Relaxed structures: LuHf2TaO8

In LuHf2TaO8, every Lu atom was replaced by Al, Sc, Y or La. Each began in the structure of LuHf2TaO8, and the atoms and the lattice relaxed within its symmetry.

LuHf2TaO8 (I-4), unstable to distortion according to a learned potential, relaxed in PBEsol (VASP):
{"group": "I-4", "cell": {"a": 5.082, "c": 10.381}, "sites": [["Hf", "2a", 0, 0, 0], ["Hf", "2c", 0, 0.5, 0.25], ["Lu", "2d", 0, 0.5, 0.75], ["O", "8g", 0.1974, 0.7706, 0.1448], ["O", "8g", 0.214, 0.2335, 0.5973], ["Ta", "2b", 0, 0, 0.5]]}

AlHf2TaO8 (I-4), unstable to distortion according to a learned potential, relaxed in PBEsol (VASP):
{"group": "I-4", "cell": {"a": 4.912, "c": 10.286}, "sites": [["Al", "2d", 0, 0.5, 0.75], ["Hf", "2a", 0, 0, 0], ["Hf", "2c", 0, 0.5, 0.25], ["O", "8g", 0.1917, 0.7173, 0.4118], ["O", "8g", 0.2056, 0.262, 0.8409], ["Ta", "2b", 0, 0, 0.5]]}

ScHf2TaO8 (I-4), relaxed in r2SCAN (VASP):
{"group": "I-4", "cell": {"a": 5.027, "c": 10.348}, "sites": [["Hf", "2a", 0, 0, 0], ["Hf", "2c", 0, 0.5, 0.25], ["O", "8g", 0.2145, 0.7765, 0.1501], ["O", "8g", 0.2281, 0.2287, 0.5952], ["Sc", "2d", 0, 0.5, 0.75], ["Ta", "2b", 0, 0, 0.5]]}

YHf2TaO8 (I-4), unstable to distortion according to a learned potential, relaxed in PBEsol (VASP):
{"group": "I-4", "cell": {"a": 5.108, "c": 10.418}, "sites": [["Hf", "2a", 0, 0, 0], ["Hf", "2c", 0, 0.5, 0.25], ["O", "8g", 0.1919, 0.7701, 0.1439], ["O", "8g", 0.2119, 0.2323, 0.597], ["Ta", "2b", 0, 0, 0.5], ["Y", "2d", 0, 0.5, 0.75]]}

LaHf2TaO8 (I-4), unstable to distortion according to a learned potential, relaxed in PBEsol (VASP):
{"group": "I-4", "cell": {"a": 5.226, "c": 10.594}, "sites": [["Hf", "2a", 0, 0, 0], ["Hf", "2c", 0, 0.5, 0.25], ["La", "2d", 0, 0.5, 0.75], ["O", "8g", 0.1716, 0.7699, 0.142], ["O", "8g", 0.2086, 0.2244, 0.5943], ["Ta", "2b", 0, 0, 0.5]]}

LaHf2TaO8 (I-4), held on the lattice of LuHf2TaO8, relaxed in r2SCAN (VASP):
{"group": "I-4", "cell": {"a": 5.103, "c": 10.446}, "sites": [["Hf", "2a", 0, 0, 0], ["Hf", "2c", 0, 0.5, 0.25], ["La", "2d", 0, 0.5, 0.75], ["O", "8g", 0.1825, 0.7649, 0.1393], ["O", "8g", 0.2172, 0.2232, 0.5963], ["Ta", "2b", 0, 0, 0.5]]}

LaHf2TaO8 (I-4), held on the lattice of LuHf2TaO8, relaxed in PBEsol (VASP):
{"group": "I-4", "cell": {"a": 5.082, "c": 10.381}, "sites": [["Hf", "2a", 0, 0, 0], ["Hf", "2c", 0, 0.5, 0.25], ["La", "2d", 0, 0.5, 0.75], ["O", "8g", 0.1875, 0.763, 0.1376], ["O", "8g", 0.2202, 0.2227, 0.5981], ["Ta", "2b", 0, 0, 0.5]]}
